Relaxed structures: W4S7Se

In W4S7Se, one W atom in 16 (site 1 of 4) was replaced by Fe, Nb or Ta. All runs used one cell of 48 atoms, in which the atoms and the lattice relaxed.

Fe substituting for W (site 1 of 4) in W4S7Se (P3m1), 1 in 16, spin-polarized, relaxed in PBE+D3(BJ):
{"group": "P3m1", "cell": {"a": 6.339, "c": 24.377}, "sites": [["Fe", "1a", 0, 0, 0.1256], ["S", "1a", 0, 0, 0.3086], ["S", "1a", 0, 0, 0.4373], ["S", "1a", 0, 0, 0.814], ["S", "1a", 0, 0, 0.9427], ["S", "1c", "2/3", "1/3", 0.0613], ["S", "1c", "2/3", "1/3", 0.1901], ["S", "1c", "2/3", "1/3", 0.5568], ["S", "3d", 0.0004, 0.5002, 0.9428], ["S", "3d", 0.0004, 0.5002, 0.3084], ["S", "3d", 0.162, 0.3239, 0.1877], ["S", "3d", 0.1622, 0.3244, 0.0636], ["S", "3d", 0.1667, 0.3333, 0.5568], ["S", "3d", 0.5001, 0.0001, 0.814], ["S", "3d", 0.5001, 0.0002, 0.4372], ["Se", "1c", "2/3", "1/3", 0.6919], ["Se", "3d", 0.1667, 0.3333, 0.6919], ["W", "1a", 0, 0, 0.6207], ["W", "1c", "2/3", "1/3", 0.3727], ["W", "1c", "2/3", "1/3", 0.8784], ["W", "3d", 0.1667, 0.3333, 0.3728], ["W", "3d", "1/6", "1/3", 0.8784], ["W", "3d", 0.5, 0, 0.6207], ["W", "3d", 0.5008, 0.0015, 0.1257]]}

Nb substituting for W (site 1 of 4) in W4S7Se (P3m1), 1 in 16, relaxed in PBE+D3(BJ):
{"group": "P3m1", "cell": {"a": 6.365, "c": 24.268}, "sites": [["Nb", "1a", 0, 0, 0.1258], ["S", "1a", 0, 0, 0.3085], ["S", "1a", 0, 0, 0.4373], ["S", "1a", 0, 0, 0.8142], ["S", "1a", 0, 0, 0.9431], ["S", "1c", "2/3", "1/3", 0.0621], ["S", "1c", "2/3", "1/3", 0.1894], ["S", "1c", "2/3", "1/3", 0.5564], ["S", "3d", 0.0001, 0.5, 0.9431], ["S", "3d", 0.0001, 0.5001, 0.3085], ["S", "3d", "1/6", 0.3333, 0.5564], ["S", "3d", 0.1691, 0.3381, 0.1904], ["S", "3d", 0.1691, 0.3382, 0.0611], ["S", "3d", 0.5, 0, 0.8142], ["S", "3d", 0.5, 0, 0.4373], ["Se", "1c", "2/3", "1/3", 0.6916], ["Se", "3d", 0.1667, 0.3333, 0.6916], ["W", "1a", 0, 0, 0.6202], ["W", "1c", "2/3", "1/3", 0.3729], ["W", "1c", "2/3", "1/3", 0.8786], ["W", "3d", 0, 0.5, 0.6202], ["W", "3d", 0.0017, 0.5008, 0.1258], ["W", "3d", 0.1667, 0.3334, 0.3729], ["W", "3d", 0.1667, 0.3334, 0.8786]]}

Ta substituting for W (site 1 of 4) in W4S7Se (P3m1), 1 in 16, relaxed in PBE+D3(BJ):
{"group": "P3m1", "cell": {"a": 6.365, "c": 24.27}, "sites": [["S", "1a", 0, 0, 0.3086], ["S", "1a", 0, 0, 0.4374], ["S", "1a", 0, 0, 0.8141], ["S", "1a", 0, 0, 0.943], ["S", "1c", "2/3", "1/3", 0.062], ["S", "1c", "2/3", "1/3", 0.1895], ["S", "1c", "2/3", "1/3", 0.5564], ["S", "3d", 0.0001, 0.5001, 0.943], ["S", "3d", 0.0001, 0.5001, 0.3086], ["S", "3d", "1/6", 0.3333, 0.5564], ["S", "3d", 0.1688, 0.3376, 0.1904], ["S", "3d", 0.1688, 0.3376, 0.0611], ["S", "3d", 0.5, 0, 0.8141], ["S", "3d", 0.5, 0, 0.4374], ["Se", "1c", "2/3", "1/3", 0.6916], ["Se", "3d", "1/6", "1/3", 0.6916], ["Ta", "1a", 0, 0, 0.1258], ["W", "1a", 0, 0, 0.6202], ["W", "1c", "2/3", "1/3", 0.3729], ["W", "1c", "2/3", "1/3", 0.8786], ["W", "3d", 0, 0.5, 0.6202], ["W", "3d", 0.0009, 0.5005, 0.1258], ["W", "3d", 0.1667, 0.3334, 0.373], ["W", "3d", 0.1667, 0.3334, 0.8785]]}
